MgPb2HgTe4 (P2/m)

This crystal was modelled from MgSn2HgTe4 (P2/m) by replacing Sn by Pb.

Method
We optimised the atoms and lattice with plane-wave PBEsol in our DFT code, keeping the symmetry. For comparison we relaxed it with the machine-learned potential PET-OMat-S and r2SCAN (our DFT code).

Computing times, on virtual CPUs of a shared AMD EPYC server
Method | k-points | One run
PBEsol (our DFT code) | 5×8×5 | 90 s on 1 CPU
r2SCAN (our DFT code) | 5×8×5 | 80 s on 1 CPU
HSE06 (VASP) | 3×5×3 | not given
PET-OMat-S | n/a | under 1 s on 1 CPU
One run is the wall time to compute the 8-atom cell from scratch, at fixed geometry with those k-points, plus any analysis of its bands, orbitals and charges, which differs between methods.

A machine-learned potential finds that this structure, once disturbed, distorts and gains at least 39 meV per atom.

Properties
Property | Method and value
Formation energy (eV/atom) | PBEsol gives −0.376, PET-OMat-S gives −0.388, r2SCAN gives −0.479
Volume per atom (Å³) | PBEsol gives 29.90, PET-OMat-S gives 31.69, r2SCAN gives 31.11
Bulk modulus (GPa) | PBEsol gives 48, PET-OMat-S gives 40, r2SCAN gives 45
Shear modulus (GPa) | PBEsol gives 18, PET-OMat-S gives 14, r2SCAN gives 16
Debye temperature from elasticity (K) | PBEsol gives 160, PET-OMat-S gives 142, r2SCAN gives 152
Highest TO phonon at Γ (cm⁻¹) | PBEsol gives 180, PET-OMat-S gives 165, r2SCAN gives 174

It has no band gap in PBEsol.

Stability
At 0 K, PBEsol finds no imaginary vibration at the zone centre, though r2SCAN finds a vibration that is very soft or unstable.

Structure
The crystal is monoclinic (P2/m). Its primitive cell in extended XYZ format, in Å:
8
Lattice="7.6156 0 0.0353 0 4.3743 0 -2.6555 0 7.1689" pbc="T T T"
Mg 0 0 0
Pb 3.808 2.187 0.018
Pb 2.48 0 3.602
Te -0.253 0 5.355
Te 5.213 0 1.849
Te 1.113 2.187 1.693
Te 3.847 2.187 5.511
Hg -1.328 2.187 3.584

Mg has 6 Te at 2.98 to 3.01 Å; Hg has 6 Te at 3.01 to 3.09 Å.